Crystal record: Hf2Ta2S3Se5 (Pm)

The starting structure is that of HfSe2 (P-3m1), with 1/2 of the Hf replaced by Ta and 3/8 of the Se replaced by S in one ordered arrangement.

We optimised the atoms and lattice with plane-wave r2SCAN+D3(BJ) in VASP, keeping the symmetry. For comparison we relaxed it with rev-vdW-DF2 (VASP).

Computing times, on virtual CPUs of a shared AMD EPYC server
Method | k-points | One run
r2SCAN+D3(BJ) (VASP) | 5×9×3 | not given
r2SCAN+D3(BJ) (GPAW) | 5×9×3 | 4.1 min on 8 CPUs
rev-vdW-DF2 (VASP) | 5×9×3 | not given
rMS-RPBEl (VASP) | 5×9×3 | not given
One run is the wall time to compute the 12-atom cell from scratch, at fixed geometry with those k-points, plus any analysis of its bands, orbitals and charges, which differs between methods.

The formation energy's elemental references include the S8 molecule. The density of states is a broadened average over interpolated bands, and can be 20% or more from the value at the Fermi level itself.

The crystal is monoclinic (Pm). Its primitive cell in fractional coordinates:
a, b, c = 6.124, 3.559, 12.35 Å; α, β, γ = 90°, 89.87°, 90°
S 0.7551 0 0.1641
S 0.7672 0.5 0.9293
S 0.2386 0 0.8411
Se 0.2781 0.5 0.0804
Se 0.7319 0.5 0.4046
Se 0.2518 0 0.3243
Se 0.7361 0 0.6715
Se 0.2522 0.5 0.5834
Hf 0.9899 0 0.4961
Hf 0.0006 0.5 0.7612
Ta 0.0027 0 0.0094
Ta 0.9959 0.5 0.2347

Method | Formation energy (eV/atom) | Volume per atom (Å³) | Density of states within 0.4 eV of E_F (states/eV per atom)
r2SCAN+D3(BJ) | −1.333 | 22.43 | 0.33
rev-vdW-DF2 | −1.192 | 22.17 | 0.36

It has no band gap in r2SCAN+D3(BJ), and the states at the Fermi level are mainly Ta d.